Crystal record: SrMn2V2O8 (R-3)

The starting structure is that of BaNi2V2O8 (R-3), with Ni replaced by Mn, and Ba replaced by Sr.

VASP relaxed the atoms and the lattice in PBE+U, with PBE PAW potentials (O, V_pv, Mn_pv, Sr_sv), a 520 eV cutoff, Gaussian smearing of 0.05 eV, U = 3.25 eV on V d, U = 3.9 eV on Mn d and 5×5×5 k-points along the computed cell's own vectors. r2SCAN was run once at that geometry, with no U, from the same starting spins. The spins are collinear and spin–orbit coupling is left out, so no moment has an orbital part. An atom's moment is the part within a sphere round it, so the atoms' moments needn't add up to the cell's. In a test, such moments on V to Ni lay typically 0.2 to 0.4 μB from measured ordered moments. In a test, a search of spin orders like the one below ended with antiparallel spins for three in four known antiferromagnets, and with parallel ones for seven in eight ferromagnets.

Computing times, on virtual CPUs of a shared Intel Xeon server
Method | k-points | Work | Runs | Total CPU time
PBE+U (VASP) | 5×5×5 | 1 cell of 13 atoms, relaxed | 8 | 2.8 h
r2SCAN (VASP) | 5×5×5 | 1 cell of 13 atoms, fixed geometry | 1 | 20 min
A total includes any relaxation, mostly from another method's geometry, and further runs for band edges, spin states, other properties or references, whose cells and meshes can differ.

The PBE+U formation energy is against the pure elements, each relaxed by the same method but with no U on V or Mn. It includes the fitted corrections of Wang et al. (2021) that the Materials Project uses: −0.687 eV for each O, −1.700 eV for each V and −1.668 eV for each Mn. In a test on known compounds, such values lay typically 0.05 eV per atom from measured enthalpies, and over 0.18 in one case of ten. It doesn't show whether the crystal is stable against other compounds.

The crystal is trigonal (R-3). Its 13-atom cell in JSON:
{"lattice_angstrom": [[-2.6269, 4.55, 0.0], [2.6269, 4.55, 0.0], [-2.6269, -1.5167, -7.1719]], "species": ["O", "O", "O", "O", "O", "O", "O", "O", "V", "V", "Mn", "Mn", "Sr"], "fractional": [[0.3392, 0.3215, 0.9823], [0.6608, 0.6785, 0.0177], [0.7781, 0.0868, 0.6745], [0.135, 0.4526, 0.6745], [0.4123, 0.8095, 0.6745], [0.2219, 0.9132, 0.3255], [0.865, 0.5474, 0.3255], [0.5877, 0.1905, 0.3255], [0.4174, 0.1651, 0.7477], [0.5826, 0.8349, 0.2523], [0.8235, 0.3529, 0.5294], [0.1765, 0.6471, 0.4706], [0.0, 0.0, 0.0]]}

Spin moments in μB, in the same order of atoms:
PBE+U: 0.00 0.00 0.00 0.00 0.00 0.00 0.00 0.00 0.00 0.00 4.57 −4.57 0.00
r2SCAN: 0.00 0.00 0.00 0.00 0.00 0.00 0.00 0.00 0.01 −0.01 4.45 −4.45 0.00

Net spin moment of the 13-atom cell: PBE+U gives 0.00 μB, r2SCAN gives 0.00 μB
Formation energy: PBE+U gives −2.507 eV/atom
Volume: PBE+U gives 13.19 Å³ per atom

In PBE+U the state given has antiparallel spins that cancel, and a gap at the computed k-points. Its spins started with sizes of 5 μB on Mn. The crystal was first relaxed from a start with parallel spins, and two other patterns of signs were then tried at that geometry. The lower lay 42 meV per atom of Mn below the first state, so it was relaxed in its turn and is the one given. The first had parallel spins, with a net moment of 10.00 μB for this cell. An order that wasn't tried may lie lower. The relaxation kept the symmetry of the atoms and their starting spins. Any distortions of under 0.02 Å were then averaged out.